Computed properties of CaSc4Ni5 (P4/mmm)

The starting structure is a calculated one from the Alexandria database (agm006116623).

How was it computed?
Our DFT code relaxed the cell in r2SCAN, with our DFT code's soft PAW datasets, plane waves to 500 eV, Gaussian smearing of 0.1 eV. That geometry also served for the hybrid HSE06 (our DFT code). A copy was also relaxed with PBEsol (our DFT code).

Computing times, on virtual CPUs of a shared Intel Xeon server
Method | k-points | One run
r2SCAN (our DFT code) | 10×10×2 | 1.9 min on 1 CPU
r2SCAN (VASP) | 10×10×2 | not given
PBEsol (our DFT code) | 10×10×2 | 83 s on 1 CPU
r2SCAN+rVV10 (our DFT code) | 10×10×2 | 67 s on 1 CPU
HSE06 (our DFT code) | 10×10×2 | 81 s on 6 CPUs
One run is the wall time to compute the 10-atom cell from scratch, at fixed geometry with those k-points, plus any analysis of its bands, orbitals and charges, which differs between methods.

The properties listed below are for a state with no moment on Ni. HSE06 tends to make a metal's bands too wide and its moments too large, so a GGA is often nearer to measurement. The density of states is a broadened average over interpolated bands, and can be 20% or more from the value at the Fermi level itself.

Where are the atoms?
The crystal is tetragonal (P4/mmm). Its primitive cell in JSON:
{"lattice_angstrom": [[3.1957, 0.0, 0.0], [0.0, 3.1957, 0.0], [0.0, 0.0, 16.0098]], "species": ["Ca", "Sc", "Sc", "Sc", "Sc", "Ni", "Ni", "Ni", "Ni", "Ni"], "fractional": [[0.0, 0.0, 0.0], [0.0, 0.0, 0.2108], [0.0, 0.0, 0.7892], [0.0, 0.0, 0.4042], [0.0, 0.0, 0.5958], [0.5, 0.5, 0.5], [0.5, 0.5, 0.1279], [0.5, 0.5, 0.8721], [0.5, 0.5, 0.311], [0.5, 0.5, 0.689]]}

What does the calculation predict?
Property | r2SCAN | HSE06 | PBEsol
Formation energy (eV/atom) | −0.380 | n/a | −0.403
Volume per atom (Å³) | 16.35 | n/a | 15.95
Bulk modulus (GPa) | n/a | n/a | 98
Density of states at E_F (states/eV per atom) | 0.59 | 0.46 | 0.61
Highest phonon at Γ (cm⁻¹) | n/a | n/a | 303

It has no band gap in r2SCAN, and the states at the Fermi level are mainly Sc d and Ni d. It has none in HSE06 either.

What is known of its stability?
At 0 K, PBEsol finds no imaginary vibration at the zone centre.